GeSn3TeSe3 (Imma)

This crystal was modelled from PbSn3Te4 (Cmmm) by replacing 75% of the Te by Se in an ordered pattern, then replacing Pb by Ge, then rearranging the Se and Te atoms into a pattern of space group Imma.

Method
Structure relaxed by r2SCAN in the program VASP. Relaxed separately: PBEsol (VASP) and the machine-learned potential PET-OMAD-S.

Computing times, on virtual CPUs of a shared Intel Xeon server
Method | k-points | One run
r2SCAN (VASP) | 4×4×4 | not given
r2SCAN (GPAW) | 4×4×4 | 14 min on 8 CPUs
PBEsol (VASP) | 4×4×4 | not given
HSE06 (VASP) | 2×2×2 | not given
PET-OMAD-S | n/a | under 1 s on 1 CPU
One run is the wall time to compute the 16-atom cell from scratch, at fixed geometry with those k-points, plus any analysis of its bands, orbitals and charges, which differs between methods.

A machine-learned potential finds that this structure, once disturbed, distorts and gains at least 20 meV per atom.

Properties
Property | r2SCAN | PBEsol | PET-OMAD-S
Formation energy (eV/atom) | −0.271 | −0.324 | −0.325
Volume per atom (Å³) | 27.24 | 26.33 | 26.29
Bulk modulus (GPa) | n/a | n/a | 56

It has no band gap in r2SCAN.

Stability
At 0 K, PET-OMAD-S finds it unstable, with imaginary vibration at the zone centre (down to 80i cm⁻¹). In r2SCAN another ordering, of space group Amm2, lies 28 meV/atom lower.

Structure
data_GeSn3TeSe3
_symmetry_space_group_name_H-M 'Imma'
_symmetry_Int_Tables_number 74
_cell_length_a 8.493
_cell_length_b 12.076
_cell_length_c 8.499
_cell_angle_alpha 90
_cell_angle_beta 90
_cell_angle_gamma 90
loop_
_atom_site_label
_atom_site_fract_x
_atom_site_fract_y
_atom_site_fract_z
Sn1 0.25 0.25 0.75
Sn2 0 0 0.5
Sn3 0 0 0
Se1 0 0.25 0.4894
Te1 0 0.25 0.0127
Se2 0.25 0.0052 0.25
Ge1 0.25 0.25 0.25

Ge has 4 Se at 2.94 to 2.96 and 2 Te at 2.93 Å.